Relaxed structures: ZrPdSn

One point defect at a time was put into ZrPdSn: Pd vacancy; Sn vacancy; Pd-on-Sn antisite. The perfect cell has 36 atoms. Its lattice was held, and the atoms relaxed.

ZrPdSn (P63/mmc), relaxed in r2SCAN:
{"group": "P6_3/mmc", "cell": {"a": 4.666, "c": 6.143}, "sites": [["Pd", "2c", "1/3", "2/3", 0.25], ["Sn", "2d", "1/3", "2/3", 0.75], ["Zr", "2a", 0, 0, 0]]}

ZrPdSn (P63/mmc), relaxed in PBEsol:
{"group": "P6_3/mmc", "cell": {"a": 4.638, "c": 6.048}, "sites": [["Pd", "2c", "1/3", "2/3", 0.25], ["Sn", "2d", "1/3", "2/3", 0.75], ["Zr", "2a", 0, 0, 0]]}

ZrPdSn (P63/mmc), relaxed in r2SCAN+SOC:
{"group": "P6_3/mmc", "cell": {"a": 4.663, "c": 6.149}, "sites": [["Pd", "2c", "1/3", "2/3", 0.25], ["Sn", "2d", "1/3", "2/3", 0.75], ["Zr", "2a", 0, 0, 0]]}

A neutral Pd vacancy in ZrPdSn (P63/mmc), 36-atom cell, relaxed in r2SCAN:
{"group": "P-62m", "cell": {"a": 8.081, "c": 12.287}, "sites": [["Pd", "1b", 0, 0, 0.5], ["Pd", "2c", "1/3", "2/3", 0], ["Pd", "2d", "1/3", "2/3", 0.5], ["Pd", "6i", 0, 0.3291, 0.2342], ["Sn", "2e", 0, 0, 0.2662], ["Sn", "3f", 0, 0.3196, 0], ["Sn", "3g", 0, 0.3311, 0.5], ["Sn", "4h", "1/3", "2/3", 0.2551], ["Zr", "6i", 0, 0.6616, 0.3759], ["Zr", "6i", 0, 0.6654, 0.1251]]}

A neutral Pd vacancy in ZrPdSn (P63/mmc), 36-atom cell, relaxed in PBEsol:
{"group": "P-62m", "cell": {"a": 8.034, "c": 12.097}, "sites": [["Pd", "1b", 0, 0, 0.5], ["Pd", "2c", "1/3", "2/3", 0], ["Pd", "2d", "1/3", "2/3", 0.5], ["Pd", "6i", 0, 0.3298, 0.2383], ["Sn", "2e", 0, 0, 0.2639], ["Sn", "3f", 0, 0.3178, 0], ["Sn", "3g", 0, 0.3311, 0.5], ["Sn", "4h", "1/3", "2/3", 0.253], ["Zr", "6i", 0, 0.6618, 0.3758], ["Zr", "6i", 0, 0.6647, 0.125]]}

A neutral Pd vacancy in ZrPdSn (P63/mmc), 36-atom cell, relaxed in r2SCAN+SOC:
{"group": "P-62m", "cell": {"a": 8.076, "c": 12.297}, "sites": [["Pd", "1b", 0, 0, 0.5], ["Pd", "2c", "1/3", "2/3", 0], ["Pd", "2d", "1/3", "2/3", 0.5], ["Pd", "6i", 0, 0.3291, 0.2338], ["Sn", "2e", 0, 0, 0.2663], ["Sn", "3f", 0, 0.3194, 0], ["Sn", "3g", 0, 0.3311, 0.5], ["Sn", "4h", "1/3", "2/3", 0.2554], ["Zr", "6i", 0, 0.6617, 0.3759], ["Zr", "6i", 0, 0.6653, 0.1252]]}

A neutral Sn vacancy in ZrPdSn (P63/mmc), 36-atom cell, relaxed in r2SCAN:
{"group": "P-62m", "cell": {"a": 8.081, "c": 12.287}, "sites": [["Pd", "2e", 0, 0, 0.28], ["Pd", "3f", 0, 0.3293, 0], ["Pd", "3g", 0, 0.3338, 0.5], ["Pd", "4h", "1/3", "2/3", 0.2596], ["Sn", "1b", 0, 0, 0.5], ["Sn", "2c", "1/3", "2/3", 0], ["Sn", "2d", "1/3", "2/3", 0.5], ["Sn", "6i", 0, 0.3339, 0.2328], ["Zr", "6i", 0, 0.6653, 0.3689], ["Zr", "6i", 0, 0.6831, 0.1163]]}

A neutral Sn vacancy in ZrPdSn (P63/mmc), 36-atom cell, relaxed in PBEsol:
{"group": "P-62m", "cell": {"a": 8.034, "c": 12.097}, "sites": [["Pd", "2e", 0, 0, 0.2771], ["Pd", "3f", 0, 0.3287, 0], ["Pd", "3g", 0, 0.3338, 0.5], ["Pd", "4h", "1/3", "2/3", 0.2558], ["Sn", "1b", 0, 0, 0.5], ["Sn", "2c", "1/3", "2/3", 0], ["Sn", "2d", "1/3", "2/3", 0.5], ["Sn", "6i", 0, 0.3344, 0.2356], ["Zr", "6i", 0, 0.6656, 0.3691], ["Zr", "6i", 0, 0.6836, 0.1162]]}

A neutral Sn vacancy in ZrPdSn (P63/mmc), 36-atom cell, relaxed in r2SCAN+SOC:
{"group": "P-62m", "cell": {"a": 8.076, "c": 12.297}, "sites": [["Pd", "2e", 0, 0, 0.2803], ["Pd", "3f", 0, 0.3292, 0], ["Pd", "3g", 0, 0.3337, 0.5], ["Pd", "4h", "1/3", "2/3", 0.2599], ["Sn", "1b", 0, 0, 0.5], ["Sn", "2c", "1/3", "2/3", 0], ["Sn", "2d", "1/3", "2/3", 0.5], ["Sn", "6i", 0, 0.3338, 0.2326], ["Zr", "6i", 0, 0.6652, 0.3689], ["Zr", "6i", 0, 0.683, 0.1163]]}

A neutral Pd-on-Sn antisite in ZrPdSn (P63/mmc), 36-atom cell, relaxed in r2SCAN:
{"group": "P-62m", "cell": {"a": 8.081, "c": 12.287}, "sites": [["Pd", "1a", 0, 0, 0], ["Pd", "2e", 0, 0, 0.2742], ["Pd", "3f", 0, 0.3388, 0], ["Pd", "3g", 0, 0.334, 0.5], ["Pd", "4h", "1/3", "2/3", 0.2606], ["Sn", "1b", 0, 0, 0.5], ["Sn", "2c", "1/3", "2/3", 0], ["Sn", "2d", "1/3", "2/3", 0.5], ["Sn", "6i", 0, 0.3364, 0.236], ["Zr", "6i", 0, 0.6675, 0.3701], ["Zr", "6i", 0, 0.6834, 0.1166]]}

A neutral Pd-on-Sn antisite in ZrPdSn (P63/mmc), 36-atom cell, relaxed in PBEsol:
{"group": "P-62m", "cell": {"a": 8.034, "c": 12.097}, "sites": [["Pd", "1a", 0, 0, 0], ["Pd", "2e", 0, 0, 0.2688], ["Pd", "3f", 0, 0.338, 0], ["Pd", "3g", 0, 0.3341, 0.5], ["Pd", "4h", "1/3", "2/3", 0.2557], ["Sn", "1b", 0, 0, 0.5], ["Sn", "2c", "1/3", "2/3", 0], ["Sn", "2d", "1/3", "2/3", 0.5], ["Sn", "6i", 0, 0.3364, 0.2391], ["Zr", "6i", 0, 0.6676, 0.3703], ["Zr", "6i", 0, 0.6832, 0.1166]]}

A neutral Pd-on-Sn antisite in ZrPdSn (P63/mmc), 36-atom cell, relaxed in r2SCAN+SOC:
{"group": "P-62m", "cell": {"a": 8.076, "c": 12.297}, "sites": [["Pd", "1a", 0, 0, 0], ["Pd", "2e", 0, 0, 0.2745], ["Pd", "3f", 0, 0.3388, 0], ["Pd", "3g", 0, 0.334, 0.5], ["Pd", "4h", "1/3", "2/3", 0.261], ["Sn", "1b", 0, 0, 0.5], ["Sn", "2c", "1/3", "2/3", 0], ["Sn", "2d", "1/3", "2/3", 0.5], ["Sn", "6i", 0, 0.3364, 0.2358], ["Zr", "6i", 0, 0.6675, 0.37], ["Zr", "6i", 0, 0.6834, 0.1166]]}
